Cd6SiGeO2 (Imm2)

Cd6SiGeO2 was modelled from Ca6SiGeO2 (Imm2; itself made from Ca3GeO by substitution) by replacing Ca by Cd.

Method
PBE: plane-wave DFT (VASP), gave the structure
SevenNet-l3i5: machine-learned potential, relaxed for itself

Computing times, on virtual CPUs of a shared server
Method | k-points | One run
PBE (VASP) | 7×7×7 | not given
r2SCAN (GPAW) | 7×7×7 | 11 min on 8 CPUs
SevenNet-l3i5 | n/a | under 1 s on 1 CPU
One run is the wall time to compute the 10-atom cell from scratch, at fixed geometry with those k-points, plus any analysis of its bands, orbitals and charges, which differs between methods.

A machine-learned potential finds that this structure, once disturbed, distorts and gains at least 57 meV per atom. The density of states is a broadened average over interpolated bands, and can be 20% or more from the value at the Fermi level itself.

Structure
The crystal is orthorhombic, Imm2 (No. 44), with a = 6.230 Å, b = 9.364 Å, c = 6.760 Å. Its sites are O 4d (0, 0.246, 0.497); Si 2a (0, 0, 0.987); Cd 8e (0.253, 0.326, 0.254), 2a (0, 0, 0.375), 2b (1/2, 0, 0.114); Ge 2b (0, 1/2, 0.011).

Stability
At 0 K, SevenNet-l3i5 finds a vibration that is very soft or unstable.

Properties
Property | PBE | SevenNet-l3i5
Formation energy (eV/atom) | −0.137 | −0.166
Volume per atom (Å³) | 19.72 | 19.15
Density of states at E_F (states/eV per atom) | 0.19 | n/a

It has no band gap in PBE.